Computed properties of La2ScMo (Pmm2)

La2ScMo was derived from Y2ScNb (Pmm2; itself made from HfZr by substitution) by replacing Y by La, then replacing Nb by Mo.

How was it computed?
Structure relaxed by LDA in the program VASP. Relaxed separately: the machine-learned potential MACE-MPA-0.

Computing times, on virtual CPUs of a shared server
Method | k-points | One run
LDA (VASP) | 13×7×7 | 3.4 min on 1 CPU
MACE-MPA-0 | n/a | under 1 s on 1 CPU
One run is the wall time to compute the 4-atom cell from scratch, at fixed geometry with those k-points, plus any analysis of its bands, orbitals and charges, which differs between methods.

A machine-learned potential finds that this structure, once disturbed, distorts and gains at least 269 meV per atom. The density of states is a broadened average over interpolated bands, and can be 20% or more from the value at the Fermi level itself. In a related crystal, the mean Fermi velocity still moved on a denser k-mesh. The Fermi velocity is from interpolated bands, which at times puts it 10 to 20% too low.

Where are the atoms?
The crystal is orthorhombic (Pmm2). Its primitive cell in extended XYZ format, in Å:
4
Lattice="3.0171 0 0 0 5.1326 0 0 0 5.9277" pbc="T T T"
Sc 1.509 0 2.616
La 1.509 2.566 1.16
La 0 2.566 4.35
Mo 0 0 5.706

What does the calculation predict?
Formation energy (eV/atom): LDA gives 0.473, MACE-MPA-0 gives 0.421
Volume per atom (Å³): LDA gives 22.95, MACE-MPA-0 gives 26.43
Density of states at E_F (states/eV per atom): LDA gives 1.40
Mean Fermi velocity (10⁵ m/s): LDA gives 2.5

It has no band gap in LDA, and the states at the Fermi level are mainly Mo d, Sc d and La d.

What is known of its stability?
At 0 K, MACE-MPA-0 finds a vibration that is very soft or unstable. In LDA it is unstable against its elements.